Relaxed structures: Zr4N3

In Zr4N3, one N atom in 12 (site 1 of 2) was replaced by C, O or P. All runs used one cell of 28 atoms, in which the atoms and the lattice relaxed.

Zr4N3 (P-1), relaxed in r2SCAN:
{"group": "P-1", "cell": {"a": 3.262, "b": 5.613, "c": 5.635, "alpha": 100.37, "beta": 106.8, "gamma": 90.0}, "sites": [["N", "1a", 0, 0, 0], ["N", "2i", 0.2488, 0.7535, 0.4981], ["Zr", "2i", 0.132, 0.3678, 0.264], ["Zr", "2i", 0.3739, 0.1194, 0.7472]]}

Zr4N3 (P-1), relaxed in PBEsol:
{"group": "P-1", "cell": {"a": 3.236, "b": 5.579, "c": 5.58, "alpha": 79.81, "beta": 73.15, "gamma": 89.98}, "sites": [["N", "1a", 0, 0, 0], ["N", "2i", 0.2488, 0.7516, 0.502], ["Zr", "2i", 0.132, 0.3679, 0.7359], ["Zr", "2i", 0.3734, 0.1171, 0.2539]]}

Zr4N3 (P-1), relaxed in r2SCAN+D3(BJ)-ATM:
{"group": "P-1", "cell": {"a": 3.254, "b": 5.6, "c": 5.621, "alpha": 100.34, "beta": 106.8, "gamma": 90.0}, "sites": [["N", "1a", 0, 0, 0], ["N", "2i", 0.2488, 0.7534, 0.4982], ["Zr", "2i", 0.1317, 0.3681, 0.2635], ["Zr", "2i", 0.374, 0.1196, 0.7473]]}

Zr4N3 (P-1), relaxed in HSE06:
{"group": "P-1", "cell": {"a": 3.247, "b": 5.589, "c": 5.604, "alpha": 79.62, "beta": 73.18, "gamma": 90.0}, "sites": [["N", "1a", 0, 0, 0], ["N", "2i", 0.2481, 0.7525, 0.5031], ["Zr", "2i", 0.1324, 0.367, 0.7351], ["Zr", "2i", 0.3732, 0.1181, 0.2541]]}

Zr4N3 (P-1), relaxed in HSEsol:
{"group": "P-1", "cell": {"a": 3.228, "b": 5.558, "c": 5.569, "alpha": 79.68, "beta": 73.17, "gamma": 89.99}, "sites": [["N", "1a", 0, 0, 0], ["N", "2i", 0.2482, 0.7522, 0.503], ["Zr", "2i", 0.1323, 0.3672, 0.7351], ["Zr", "2i", 0.3732, 0.1177, 0.2542]]}

C substituting for N (site 1 of 2) in Zr4N3 (P-1), 1 in 12, relaxed in r2SCAN:
{"group": "P-1", "cell": {"a": 7.219, "b": 7.3, "c": 8.622, "alpha": 65.31, "beta": 75.87, "gamma": 72.89}, "sites": [["C", "1a", 0, 0, 0], ["N", "1h", 0.5, 0.5, 0.5], ["N", "2i", 0.0634, 0.4357, 0.689], ["N", "2i", 0.1874, 0.3151, 0.06], ["N", "2i", 0.2506, 0.749, 0.7493], ["N", "2i", 0.314, 0.1849, 0.4388], ["N", "2i", 0.4352, 0.066, 0.8089], ["Zr", "2i", 0.0339, 0.2314, 0.3342], ["Zr", "2i", 0.0883, 0.6594, 0.0286], ["Zr", "2i", 0.1598, 0.0919, 0.7214], ["Zr", "2i", 0.2172, 0.5179, 0.4153], ["Zr", "2i", 0.285, 0.9817, 0.084], ["Zr", "2i", 0.339, 0.4078, 0.7787], ["Zr", "2i", 0.4104, 0.8425, 0.4709], ["Zr", "2i", 0.4672, 0.2688, 0.1649]]}

C substituting for N (site 1 of 2) in Zr4N3 (P-1), 1 in 12, relaxed in PBEsol:
{"group": "P-1", "cell": {"a": 7.176, "b": 7.236, "c": 8.559, "alpha": 65.2, "beta": 75.7, "gamma": 72.89}, "sites": [["C", "1a", 0, 0, 0], ["N", "1h", 0.5, 0.5, 0.5], ["N", "2i", 0.0625, 0.4362, 0.6883], ["N", "2i", 0.1882, 0.314, 0.0607], ["N", "2i", 0.2504, 0.7492, 0.7495], ["N", "2i", 0.3131, 0.1857, 0.438], ["N", "2i", 0.4358, 0.065, 0.81], ["Zr", "2i", 0.034, 0.2315, 0.3341], ["Zr", "2i", 0.0875, 0.6591, 0.0281], ["Zr", "2i", 0.1612, 0.0916, 0.7214], ["Zr", "2i", 0.217, 0.518, 0.4152], ["Zr", "2i", 0.285, 0.9815, 0.0843], ["Zr", "2i", 0.3376, 0.4081, 0.7781], ["Zr", "2i", 0.4119, 0.8418, 0.4716], ["Zr", "2i", 0.4673, 0.2686, 0.1649]]}

C substituting for N (site 1 of 2) in Zr4N3 (P-1), 1 in 12, relaxed in r2SCAN+D3(BJ)-ATM:
{"group": "P-1", "cell": {"a": 7.204, "b": 7.282, "c": 8.601, "alpha": 65.3, "beta": 75.86, "gamma": 72.87}, "sites": [["C", "1a", 0, 0, 0], ["N", "1h", 0.5, 0.5, 0.5], ["N", "2i", 0.0634, 0.4358, 0.6889], ["N", "2i", 0.1874, 0.315, 0.06], ["N", "2i", 0.2506, 0.749, 0.7493], ["N", "2i", 0.314, 0.185, 0.4388], ["N", "2i", 0.4352, 0.0658, 0.809], ["Zr", "2i", 0.0339, 0.2309, 0.3346], ["Zr", "2i", 0.0885, 0.6592, 0.0287], ["Zr", "2i", 0.1597, 0.0921, 0.7212], ["Zr", "2i", 0.2173, 0.5184, 0.4149], ["Zr", "2i", 0.2849, 0.9812, 0.0844], ["Zr", "2i", 0.3392, 0.4077, 0.7788], ["Zr", "2i", 0.4102, 0.8426, 0.4708], ["Zr", "2i", 0.4673, 0.2693, 0.1645]]}

C substituting for N (site 1 of 2) in Zr4N3 (P-1), 1 in 12, relaxed in HSE06:
{"group": "P-1", "cell": {"a": 7.181, "b": 7.264, "c": 8.585, "alpha": 65.32, "beta": 75.87, "gamma": 72.95}, "sites": [["C", "1a", 0, 0, 0], ["N", "1h", 0.5, 0.5, 0.5], ["N", "2i", 0.0625, 0.4354, 0.6889], ["N", "2i", 0.1883, 0.3155, 0.0599], ["N", "2i", 0.2507, 0.7489, 0.7493], ["N", "2i", 0.3129, 0.1845, 0.439], ["N", "2i", 0.436, 0.0663, 0.809], ["Zr", "2i", 0.0341, 0.2324, 0.3334], ["Zr", "2i", 0.0873, 0.6593, 0.0285], ["Zr", "2i", 0.1607, 0.0921, 0.7215], ["Zr", "2i", 0.2172, 0.5168, 0.4161], ["Zr", "2i", 0.2851, 0.9826, 0.0834], ["Zr", "2i", 0.3378, 0.4077, 0.7785], ["Zr", "2i", 0.4116, 0.8427, 0.4711], ["Zr", "2i", 0.4671, 0.2678, 0.1657]]}

C substituting for N (site 1 of 2) in Zr4N3 (P-1), 1 in 12, relaxed in HSEsol:
{"group": "P-1", "cell": {"a": 7.145, "b": 7.22, "c": 8.536, "alpha": 65.29, "beta": 75.81, "gamma": 72.94}, "sites": [["C", "1a", 0, 0, 0], ["N", "1h", 0.5, 0.5, 0.5], ["N", "2i", 0.0624, 0.4356, 0.6888], ["N", "2i", 0.1884, 0.3152, 0.06], ["N", "2i", 0.2506, 0.749, 0.7494], ["N", "2i", 0.3129, 0.1847, 0.4388], ["N", "2i", 0.436, 0.0661, 0.8092], ["Zr", "2i", 0.0342, 0.2322, 0.3336], ["Zr", "2i", 0.0873, 0.659, 0.0285], ["Zr", "2i", 0.161, 0.0921, 0.7213], ["Zr", "2i", 0.2171, 0.5171, 0.4158], ["Zr", "2i", 0.2852, 0.9824, 0.0835], ["Zr", "2i", 0.3376, 0.4078, 0.7784], ["Zr", "2i", 0.4118, 0.8426, 0.4712], ["Zr", "2i", 0.4671, 0.2679, 0.1656]]}

O substituting for N (site 1 of 2) in Zr4N3 (P-1), 1 in 12, relaxed in r2SCAN:
{"group": "P-1", "cell": {"a": 7.2, "b": 7.283, "c": 8.609, "alpha": 65.17, "beta": 75.84, "gamma": 72.92}, "sites": [["N", "1h", 0.5, 0.5, 0.5], ["N", "2i", 0.0633, 0.4329, 0.6908], ["N", "2i", 0.1852, 0.3146, 0.0606], ["N", "2i", 0.2491, 0.7513, 0.7506], ["N", "2i", 0.3138, 0.1852, 0.4401], ["N", "2i", 0.437, 0.0655, 0.8102], ["O", "1a", 0, 0, 0], ["Zr", "2i", 0.0318, 0.231, 0.3348], ["Zr", "2i", 0.0943, 0.6494, 0.0308], ["Zr", "2i", 0.1631, 0.0944, 0.7146], ["Zr", "2i", 0.2166, 0.5206, 0.4145], ["Zr", "2i", 0.2857, 0.9809, 0.0863], ["Zr", "2i", 0.3398, 0.4074, 0.7799], ["Zr", "2i", 0.4095, 0.8418, 0.4707], ["Zr", "2i", 0.4681, 0.2681, 0.1657]]}

O substituting for N (site 1 of 2) in Zr4N3 (P-1), 1 in 12, relaxed in PBEsol:
{"group": "P-1", "cell": {"a": 7.157, "b": 7.217, "c": 8.549, "alpha": 65.03, "beta": 89.99, "gamma": 72.95}, "sites": [["N", "1f", 0.5, 0, 0.5], ["N", "2i", 0.0623, 0.1239, 0.3103], ["N", "2i", 0.1864, 0.3758, 0.9384], ["N", "2i", 0.2494, 0.5014, 0.2496], ["N", "2i", 0.3127, 0.6253, 0.5608], ["N", "2i", 0.4387, 0.8756, 0.1889], ["O", "1a", 0, 0, 0], ["Zr", "2i", 0.0319, 0.566, 0.6649], ["Zr", "2i", 0.0918, 0.6806, 0.9702], ["Zr", "2i", 0.1649, 0.8099, 0.2838], ["Zr", "2i", 0.2164, 0.9351, 0.5855], ["Zr", "2i", 0.2855, 0.0673, 0.9138], ["Zr", "2i", 0.3383, 0.1871, 0.2209], ["Zr", "2i", 0.4112, 0.313, 0.5285], ["Zr", "2i", 0.4676, 0.434, 0.8345]]}

O substituting for N (site 1 of 2) in Zr4N3 (P-1), 1 in 12, relaxed in r2SCAN+D3(BJ)-ATM:
{"group": "P-1", "cell": {"a": 7.185, "b": 7.265, "c": 8.588, "alpha": 65.15, "beta": 75.82, "gamma": 72.91}, "sites": [["N", "1h", 0.5, 0.5, 0.5], ["N", "2i", 0.0633, 0.4331, 0.6907], ["N", "2i", 0.1851, 0.3145, 0.0607], ["N", "2i", 0.2491, 0.7512, 0.7506], ["N", "2i", 0.3138, 0.1853, 0.44], ["N", "2i", 0.437, 0.0654, 0.8103], ["O", "1a", 0, 0, 0], ["Zr", "2i", 0.0318, 0.2306, 0.3351], ["Zr", "2i", 0.0944, 0.6495, 0.0309], ["Zr", "2i", 0.1628, 0.0944, 0.7147], ["Zr", "2i", 0.2167, 0.521, 0.4141], ["Zr", "2i", 0.2856, 0.9804, 0.0867], ["Zr", "2i", 0.34, 0.4074, 0.78], ["Zr", "2i", 0.4094, 0.8419, 0.4706], ["Zr", "2i", 0.4681, 0.2685, 0.1653]]}

O substituting for N (site 1 of 2) in Zr4N3 (P-1), 1 in 12, relaxed in HSE06:
{"group": "P-1", "cell": {"a": 7.164, "b": 7.247, "c": 8.573, "alpha": 65.1, "beta": 75.85, "gamma": 72.97}, "sites": [["N", "1h", 0.5, 0.5, 0.5], ["N", "2i", 0.0623, 0.4327, 0.6908], ["N", "2i", 0.1862, 0.3146, 0.0609], ["N", "2i", 0.2491, 0.7513, 0.7506], ["N", "2i", 0.313, 0.1852, 0.4398], ["N", "2i", 0.4382, 0.0656, 0.8103], ["O", "1a", 0, 0, 0], ["Zr", "2i", 0.0317, 0.2321, 0.334], ["Zr", "2i", 0.0932, 0.6491, 0.0306], ["Zr", "2i", 0.1644, 0.0946, 0.7147], ["Zr", "2i", 0.2165, 0.5197, 0.4152], ["Zr", "2i", 0.2857, 0.9823, 0.0853], ["Zr", "2i", 0.3388, 0.4071, 0.7798], ["Zr", "2i", 0.4106, 0.8419, 0.4708], ["Zr", "2i", 0.4681, 0.2669, 0.1665]]}

O substituting for N (site 1 of 2) in Zr4N3 (P-1), 1 in 12, relaxed in HSEsol:
{"group": "P-1", "cell": {"a": 7.126, "b": 7.202, "c": 8.524, "alpha": 65.05, "beta": 75.81, "gamma": 72.96}, "sites": [["N", "1h", 0.5, 0.5, 0.5], ["N", "2i", 0.0622, 0.433, 0.6905], ["N", "2i", 0.1864, 0.3146, 0.0611], ["N", "2i", 0.2492, 0.7512, 0.7505], ["N", "2i", 0.3128, 0.1854, 0.4396], ["N", "2i", 0.4385, 0.0655, 0.8104], ["O", "1a", 0, 0, 0], ["Zr", "2i", 0.0318, 0.2319, 0.3342], ["Zr", "2i", 0.0926, 0.6499, 0.0304], ["Zr", "2i", 0.1644, 0.0944, 0.7154], ["Zr", "2i", 0.2165, 0.5198, 0.4151], ["Zr", "2i", 0.2855, 0.982, 0.0854], ["Zr", "2i", 0.3387, 0.4072, 0.7798], ["Zr", "2i", 0.4109, 0.842, 0.4709], ["Zr", "2i", 0.4679, 0.2672, 0.1662]]}

P substituting for N (site 1 of 2) in Zr4N3 (P-1), 1 in 12, relaxed in r2SCAN:
{"group": "P-1", "cell": {"a": 7.317, "b": 7.398, "c": 8.694, "alpha": 65.02, "beta": 75.92, "gamma": 72.43}, "sites": [["N", "1h", 0.5, 0.5, 0.5], ["N", "2i", 0.0652, 0.4386, 0.6859], ["N", "2i", 0.1907, 0.3119, 0.0601], ["N", "2i", 0.2505, 0.7487, 0.7484], ["N", "2i", 0.3177, 0.1883, 0.4329], ["N", "2i", 0.4336, 0.0677, 0.8048], ["P", "1a", 0, 0, 0], ["Zr", "2i", 0.0331, 0.2314, 0.3344], ["Zr", "2i", 0.0929, 0.6395, 0.0291], ["Zr", "2i", 0.1724, 0.0983, 0.7035], ["Zr", "2i", 0.2159, 0.5218, 0.4123], ["Zr", "2i", 0.2987, 0.9868, 0.0856], ["Zr", "2i", 0.3397, 0.4088, 0.7755], ["Zr", "2i", 0.4097, 0.839, 0.4724], ["Zr", "2i", 0.469, 0.2682, 0.1666]]}

P substituting for N (site 1 of 2) in Zr4N3 (P-1), 1 in 12, relaxed in PBEsol:
{"group": "P-1", "cell": {"a": 7.266, "b": 7.333, "c": 8.631, "alpha": 64.92, "beta": 75.81, "gamma": 72.47}, "sites": [["N", "1h", 0.5, 0.5, 0.5], ["N", "2i", 0.0641, 0.4393, 0.6855], ["N", "2i", 0.1919, 0.3108, 0.0607], ["N", "2i", 0.2502, 0.7488, 0.7484], ["N", "2i", 0.3167, 0.1891, 0.4318], ["N", "2i", 0.434, 0.0673, 0.8058], ["P", "1a", 0, 0, 0], ["Zr", "2i", 0.0339, 0.2315, 0.3337], ["Zr", "2i", 0.0919, 0.6396, 0.0287], ["Zr", "2i", 0.1731, 0.0979, 0.7037], ["Zr", "2i", 0.2159, 0.5214, 0.4124], ["Zr", "2i", 0.2989, 0.9859, 0.0861], ["Zr", "2i", 0.3377, 0.409, 0.7752], ["Zr", "2i", 0.4113, 0.8389, 0.4732], ["Zr", "2i", 0.4698, 0.2675, 0.1662]]}

P substituting for N (site 1 of 2) in Zr4N3 (P-1), 1 in 12, relaxed in r2SCAN+D3(BJ)-ATM:
{"group": "P-1", "cell": {"a": 7.3, "b": 7.378, "c": 8.672, "alpha": 64.99, "beta": 75.9, "gamma": 72.42}, "sites": [["N", "1h", 0.5, 0.5, 0.5], ["N", "2i", 0.0651, 0.4387, 0.6859], ["N", "2i", 0.1907, 0.3117, 0.0602], ["N", "2i", 0.2505, 0.7487, 0.7484], ["N", "2i", 0.3178, 0.1884, 0.4327], ["N", "2i", 0.4335, 0.0676, 0.8049], ["P", "1a", 0, 0, 0], ["Zr", "2i", 0.0332, 0.2308, 0.3347], ["Zr", "2i", 0.093, 0.6395, 0.0292], ["Zr", "2i", 0.1721, 0.0982, 0.7034], ["Zr", "2i", 0.216, 0.5223, 0.4118], ["Zr", "2i", 0.2987, 0.9861, 0.086], ["Zr", "2i", 0.3397, 0.4088, 0.7756], ["Zr", "2i", 0.4096, 0.8391, 0.4724], ["Zr", "2i", 0.4692, 0.2688, 0.166]]}

P substituting for N (site 1 of 2) in Zr4N3 (P-1), 1 in 12, relaxed in HSE06:
{"group": "P-1", "cell": {"a": 7.281, "b": 7.36, "c": 8.657, "alpha": 64.99, "beta": 75.89, "gamma": 72.49}, "sites": [["N", "1h", 0.5, 0.5, 0.5], ["N", "2i", 0.0645, 0.4387, 0.6859], ["N", "2i", 0.1917, 0.3122, 0.0598], ["N", "2i", 0.2504, 0.7489, 0.7485], ["N", "2i", 0.3169, 0.188, 0.4327], ["N", "2i", 0.4343, 0.0681, 0.8051], ["P", "1a", 0, 0, 0], ["Zr", "2i", 0.0335, 0.2321, 0.3336], ["Zr", "2i", 0.0917, 0.6394, 0.029], ["Zr", "2i", 0.1735, 0.0986, 0.7037], ["Zr", "2i", 0.2158, 0.521, 0.4127], ["Zr", "2i", 0.2987, 0.9876, 0.085], ["Zr", "2i", 0.3386, 0.4088, 0.7752], ["Zr", "2i", 0.4109, 0.8391, 0.4728], ["Zr", "2i", 0.4689, 0.267, 0.1672]]}

P substituting for N (site 1 of 2) in Zr4N3 (P-1), 1 in 12, relaxed in HSEsol:
{"group": "P-1", "cell": {"a": 7.241, "b": 7.315, "c": 8.607, "alpha": 64.97, "beta": 75.86, "gamma": 72.49}, "sites": [["N", "1h", 0.5, 0.5, 0.5], ["N", "2i", 0.0643, 0.4388, 0.6858], ["N", "2i", 0.192, 0.3118, 0.0599], ["N", "2i", 0.2502, 0.7489, 0.7485], ["N", "2i", 0.3168, 0.1882, 0.4323], ["N", "2i", 0.4342, 0.0681, 0.8052], ["P", "1a", 0, 0, 0], ["Zr", "2i", 0.0338, 0.2319, 0.3334], ["Zr", "2i", 0.0915, 0.6394, 0.029], ["Zr", "2i", 0.1733, 0.0986, 0.7036], ["Zr", "2i", 0.2159, 0.521, 0.4126], ["Zr", "2i", 0.2988, 0.9871, 0.0852], ["Zr", "2i", 0.3383, 0.4088, 0.7752], ["Zr", "2i", 0.4111, 0.8392, 0.4729], ["Zr", "2i", 0.4693, 0.2669, 0.1668]]}
